Tetragonal Ti2VB2 from first principles

The starting structure is a calculated one from the Alexandria database (agm002959366).

How was it computed?
The DFT code relaxed the cell in r2SCAN, with the DFT code's soft PAW datasets, plane waves to 500 eV, Gaussian smearing of 0.1 eV. A copy was also relaxed with the hybrid HSE06 and PBEsol.

Computing times, on virtual CPUs of a shared AMD EPYC server
Method | k-points | One run
r2SCAN | 5×5×9 | 21 s on 1 CPU
PBEsol | 5×5×9 | 18 s on 1 CPU
r2SCAN+SOC | 5×5×9 | 52 s on 1 CPU
HSE06 | 5×5×9 | 33 s on 4 CPUs
PBEsol+DMFT (w2dynamics) | 12×6×6 | not given
One run is the wall time to compute the 10-atom cell from scratch, at fixed geometry with those k-points, plus any analysis of its bands, orbitals and charges, which differs between methods. DMFT's k-points and times are for primitive cells, which can have fewer atoms, and one run covers its bands and all the iterations of its loop.

The resistivity is only the part that phonons cause in a perfect, ordered crystal, by the Boltzmann equation with harmonic phonons and no thermal expansion. In tests, half of 74 compounds measured 1.1 to 2 times r2SCAN's value, or 1.2 to 2.1 times PBEsol's, in part from their defects. A quarter measured more, carbides often several times as much, and a few about a third less than was computed. The mean over directions is the inverse of the mean conductivity, and is near a polycrystal's value. HSE06 tends to make a metal's bands too wide and its moments too large, so a GGA is often nearer to measurement.

Where are the atoms?
data_Ti2VB2
_symmetry_space_group_name_H-M 'P4/mbm'
_symmetry_Int_Tables_number 127
_cell_length_a 5.925
_cell_length_b 5.925
_cell_length_c 3.155
_cell_angle_alpha 90
_cell_angle_beta 90
_cell_angle_gamma 90
loop_
_atom_site_label
_atom_site_fract_x
_atom_site_fract_y
_atom_site_fract_z
B1 0.1071 0.3929 0.5
Ti1 0.3179 0.1821 0
V1 0 0 0.5

What does the calculation predict?
Property | Method and value
Formation energy (eV/atom) | r2SCAN gives −0.683, HSE06 gives −0.702, PBEsol gives −0.678
Volume per atom (Å³) | r2SCAN gives 11.08, HSE06 gives 10.94, PBEsol gives 10.84
Resistivity from phonons at 300 K (mean over directions), in μΩ cm | r2SCAN gives 25.6, PBEsol gives 23.4
Bulk modulus (GPa) | PBEsol gives 216

It has no band gap in r2SCAN, and the states at the Fermi level are mainly V d and Ti d. It has none in HSE06 either. Dynamical mean-field theory (PBEsol+DMFT in w2dynamics; U = 3.7 eV and J = 0.57 eV on Ti d; U = 4.9 eV and J = 0.64 eV on V d) describes the paramagnet at 600 K. Such results depend on U and J. The paramagnet is a Fermi liquid. It has a mass enhancement of 1.5 and unscreened d moments of up to 0.7 μB.

What is known of its stability?
At 0 K, r2SCAN finds no imaginary vibration in a supercell of 160 atoms.